Relaxed structures: Mg4Zn3

Films of Mg4Zn3 were cut with (0001) or (10-11) faces. Each has the bulk's composition, and bare surfaces. Indices refer to the conventional cell of the ordered crystal (P63/m). On the hexagonal axes of the simpler crystal in which Mg and Zn aren't told apart, (0001) is of the type {0001} and (10-11) is of the type {21-37}. The in-plane lattice was held at the bulk's, and all atoms relaxed.

The (10-11) surface of Mg4Zn3 (P63/m), 7.7 Å film, relaxed in r2SCAN:
28
Lattice="9.2042 -0.0013 0 -3.4422 7.1788 0 0 0 20.4626" pbc="T T F"
Mg 0.339 6.276 6.728
Mg 0.774 2.709 6.998
Mg 6.065 3.066 6.972
Zn 3.911 4.813 7.791
Mg -2.694 6.708 7.808
Mg 3.516 1.983 7.943
Zn 5.897 0.184 7.952
Zn -1.027 4.418 7.966
Zn 7.939 1.737 8.471
Zn 1.583 4.729 8.805
Zn 5.935 4.376 9.424
Mg 0.041 6.794 9.834
Mg 4.224 6.615 9.911
Mg 1.157 1.618 10.072
Mg 5.808 1.722 10.39
Mg 3.482 3.724 10.629
Mg -0.701 3.904 10.552
Zn -2.412 6.143 11.038
Zn 1.94 5.789 11.658
Zn 8.23 1.601 11.992
Mg 3.449 1.356 12.52
Zn 1.068 3.156 12.511
Zn 4.55 6.1 12.497
Mg 6.217 3.81 12.654
Zn -0.388 5.705 12.671
Mg 0.9 0.274 13.491
Mg 6.191 0.631 13.465
Mg 3.184 4.243 13.735

The (10-11) surface of Mg4Zn3 (P63/m), 7.7 Å film, relaxed in PBEsol:
28
Lattice="9.1831 0 0 -3.4333 7.1603 0 0 0 20.4626" pbc="T T F"
Mg 0.439 6.176 6.734
Mg 0.808 2.77 6.981
Mg 6.032 3.068 6.956
Zn 3.83 4.805 7.811
Mg -2.657 6.733 7.766
Mg 3.505 1.938 7.918
Zn 5.93 0.179 7.951
Zn -1.045 4.419 7.987
Zn 7.942 1.76 8.447
Zn 1.546 4.686 8.945
Zn 5.911 4.39 9.393
Mg 0.005 6.784 9.827
Mg 4.279 6.629 9.895
Mg 1.152 1.627 10.079
Mg 5.797 1.705 10.384
Mg 3.511 3.708 10.636
Mg -0.762 3.864 10.567
Zn -2.395 6.102 11.07
Zn 1.97 5.806 11.518
Zn 8.19 1.572 12.016
Mg 3.444 1.394 12.545
Zn 1.02 3.153 12.511
Zn 4.561 6.073 12.476
Mg 6.173 3.76 12.697
Zn -0.314 5.687 12.652
Mg 0.918 0.264 13.507
Mg 6.142 0.562 13.482
Mg 3.078 4.316 13.729
